Relaxed structures: Fe5Co3PtNi

Films of Fe5Co3PtNi with (110) faces were cut to different thicknesses. Each has the bulk's composition, and bare surfaces. The in-plane lattice was held at the bulk's, and all atoms relaxed.

Fe5Co3PtNi (P4mm), spin-polarized, relaxed in r2SCAN:
{"group": "P4mm", "cell": {"a": 2.783, "c": 15.433}, "sites": [["Co", "1b", 0.5, 0.5, 0.3075], ["Co", "1b", 0.5, 0.5, 0.4957], ["Co", "1b", 0.5, 0.5, 0.6834], ["Fe", "1a", 0, 0, 0.0135], ["Fe", "1a", 0, 0, 0.2142], ["Fe", "1a", 0, 0, 0.4022], ["Fe", "1a", 0, 0, 0.5899], ["Fe", "1a", 0, 0, 0.7788], ["Ni", "1b", 0.5, 0.5, 0.1208], ["Pt", "1b", 0.5, 0.5, 0.894]]}

Fe5Co3PtNi (P4mm), spin-polarized, relaxed in PBEsol:
{"group": "P4mm", "cell": {"a": 2.711, "c": 15.612}, "sites": [["Co", "1b", 0.5, 0.5, 0.3093], ["Co", "1b", 0.5, 0.5, 0.4959], ["Co", "1b", 0.5, 0.5, 0.6808], ["Fe", "1a", 0, 0, 0.0142], ["Fe", "1a", 0, 0, 0.2147], ["Fe", "1a", 0, 0, 0.4022], ["Fe", "1a", 0, 0, 0.5899], ["Fe", "1a", 0, 0, 0.7794], ["Ni", "1b", 0.5, 0.5, 0.1167], ["Pt", "1b", 0.5, 0.5, 0.8969]]}

The (110) surface of Fe5Co3PtNi (P4mm), 3.8 Å film, spin-polarized, relaxed in r2SCAN:
20
Lattice="15.4285 0 0 0 3.9358 0 0 0 14.9202" pbc="T T F"
Fe 3.434 1.968 6.391
Fe 12.064 1.968 6.434
Pt 1.812 0 6.503
Fe 6.296 1.968 6.453
Fe 9.174 1.968 6.453
Co 4.839 0 6.565
Co 7.734 0 6.563
Co 10.64 0 6.573
Fe 15.317 1.968 6.642
Ni 13.548 0 6.688
Ni 13.548 1.968 8.232
Fe 15.317 0 8.278
Co 10.64 1.968 8.348
Pt 1.812 1.968 8.417
Co 4.839 1.968 8.355
Co 7.734 1.968 8.357
Fe 3.434 0 8.529
Fe 6.296 0 8.467
Fe 9.174 0 8.467
Fe 12.064 0 8.486

The (110) surface of Fe5Co3PtNi (P4mm), 3.8 Å film, spin-polarized, relaxed in PBEsol:
20
Lattice="15.6151 0 0 0 3.8346 0 0 0 14.9202" pbc="T T F"
Pt 1.821 0 6.521
Fe 3.539 1.917 6.459
Fe 6.4 1.917 6.459
Fe 9.275 1.917 6.461
Fe 12.153 1.917 6.469
Co 4.956 0 6.578
Co 7.835 0 6.588
Co 10.727 0 6.587
Ni 13.679 0 6.694
Fe 15.498 1.917 6.693
Fe 15.498 0 8.227
Ni 13.679 1.917 8.226
Co 4.956 1.917 8.342
Co 7.835 1.917 8.332
Co 10.727 1.917 8.333
Pt 1.821 1.917 8.399
Fe 3.539 0 8.461
Fe 6.4 0 8.461
Fe 9.275 0 8.459
Fe 12.153 0 8.451

The (110) surface of Fe5Co3PtNi (P4mm), 5.8 Å film, spin-polarized, relaxed in r2SCAN:
30
Lattice="15.4285 0 0 0 3.9358 0 0 0 16.8404" pbc="T T F"
Fe 3.426 1.968 6.292
Fe 6.279 1.968 6.421
Fe 9.211 1.968 6.424
Fe 12.133 1.968 6.394
Pt 1.711 0 6.504
Co 4.846 0 6.51
Co 7.743 0 6.502
Co 10.664 0 6.505
Ni 13.604 0 6.69
Fe 15.245 1.968 6.672
Fe 3.446 0 8.42
Fe 6.307 0 8.42
Fe 9.194 0 8.42
Fe 12.051 0 8.42
Fe 15.304 0 8.42
Pt 1.802 1.968 8.42
Co 4.828 1.968 8.42
Co 7.748 1.968 8.42
Co 10.66 1.968 8.42
Ni 13.508 1.968 8.42
Ni 13.604 0 10.15
Fe 15.245 1.968 10.169
Pt 1.711 0 10.337
Co 4.846 0 10.331
Co 7.743 0 10.338
Co 10.664 0 10.335
Fe 6.279 1.968 10.419
Fe 9.211 1.968 10.416
Fe 12.133 1.968 10.447
Fe 3.426 1.968 10.548

The (110) surface of Fe5Co3PtNi (P4mm), 5.8 Å film, spin-polarized, relaxed in PBEsol:
30
Lattice="15.6151 0 0 0 3.8346 0 0 0 16.8404" pbc="T T F"
Fe 6.462 1.917 6.416
Fe 9.341 1.917 6.4
Fe 12.204 1.917 6.406
Pt 1.642 0 6.547
Co 7.903 0 6.545
Co 10.781 0 6.539
Co 4.992 0 6.558
Fe 3.529 1.917 6.612
Ni 13.718 0 6.702
Fe 15.333 1.917 6.683
Fe 3.471 0 8.42
Fe 6.453 0 8.42
Fe 9.33 0 8.42
Fe 12.163 0 8.42
Fe 15.394 0 8.42
Pt 1.629 1.917 8.42
Co 5.092 1.917 8.42
Co 7.915 1.917 8.42
Co 10.769 1.917 8.42
Ni 13.623 1.917 8.42
Ni 13.718 0 10.139
Fe 3.529 1.917 10.228
Fe 15.333 1.917 10.158
Pt 1.642 0 10.293
Co 4.992 0 10.282
Co 7.903 0 10.295
Co 10.781 0 10.302
Fe 6.462 1.917 10.424
Fe 9.341 1.917 10.44
Fe 12.204 1.917 10.434

The (110) surface of Fe5Co3PtNi (P4mm), 7.7 Å film, spin-polarized, relaxed in r2SCAN:
40
Lattice="15.4285 0 0 0 3.9358 0 0 0 18.7606" pbc="T T F"
Fe 3.424 1.968 6.286
Fe 6.313 1.968 6.366
Fe 9.217 1.968 6.361
Fe 12.145 1.968 6.377
Pt 1.617 0 6.529
Co 4.86 0 6.457
Co 7.76 0 6.471
Co 10.677 0 6.481
Ni 13.63 0 6.71
Fe 15.235 1.968 6.721
Fe 3.468 0 8.323
Fe 6.32 0 8.366
Fe 9.195 0 8.363
Fe 12.045 0 8.379
Pt 1.794 1.968 8.406
Co 4.863 1.968 8.371
Co 7.759 1.968 8.376
Co 10.641 1.968 8.373
Ni 13.488 1.968 8.447
Fe 15.262 0 8.512
Fe 15.262 1.968 10.248
Ni 13.488 0 10.313
Pt 1.794 0 10.355
Co 4.863 0 10.39
Co 7.759 0 10.384
Co 10.641 0 10.388
Fe 3.468 1.968 10.438
Fe 6.32 1.968 10.395
Fe 9.195 1.968 10.398
Fe 12.045 1.968 10.382
Fe 15.235 0 12.04
Ni 13.63 1.968 12.051
Pt 1.617 1.968 12.232
Co 4.86 1.968 12.304
Co 7.76 1.968 12.29
Co 10.677 1.968 12.28
Fe 6.313 0 12.394
Fe 9.217 0 12.4
Fe 12.145 0 12.383
Fe 3.424 0 12.475

The (110) surface of Fe5Co3PtNi (P4mm), 7.7 Å film, spin-polarized, relaxed in PBEsol:
40
Lattice="15.6151 0 0 0 3.8346 0 0 0 18.7606" pbc="T T F"
Fe 6.44 1.917 6.381
Fe 9.328 1.917 6.36
Co 7.888 0 6.514
Co 10.776 0 6.525
Fe 12.22 1.917 6.466
Pt 1.664 0 6.592
Co 4.988 0 6.565
Fe 3.538 1.917 6.616
Fe 15.341 1.917 6.729
Ni 13.732 0 6.755
Fe 6.464 0 8.375
Fe 9.308 0 8.377
Fe 12.147 0 8.415
Pt 1.648 1.917 8.436
Co 5.086 1.917 8.41
Co 7.897 1.917 8.376
Co 10.723 1.917 8.376
Fe 3.513 0 8.454
Fe 15.389 0 8.455
Ni 13.676 1.917 8.479
Pt 1.648 0 10.325
Ni 13.676 0 10.282
Fe 3.513 1.917 10.307
Fe 12.147 1.917 10.345
Fe 15.389 1.917 10.305
Co 5.086 0 10.35
Co 7.897 0 10.385
Co 10.723 0 10.384
Fe 6.464 1.917 10.385
Fe 9.308 1.917 10.384
Fe 15.341 0 12.032
Ni 13.732 1.917 12.006
Fe 3.538 0 12.145
Pt 1.664 1.917 12.169
Co 4.988 1.917 12.196
Co 7.888 1.917 12.247
Co 10.776 1.917 12.236
Fe 12.22 0 12.295
Fe 6.44 0 12.38
Fe 9.328 0 12.401
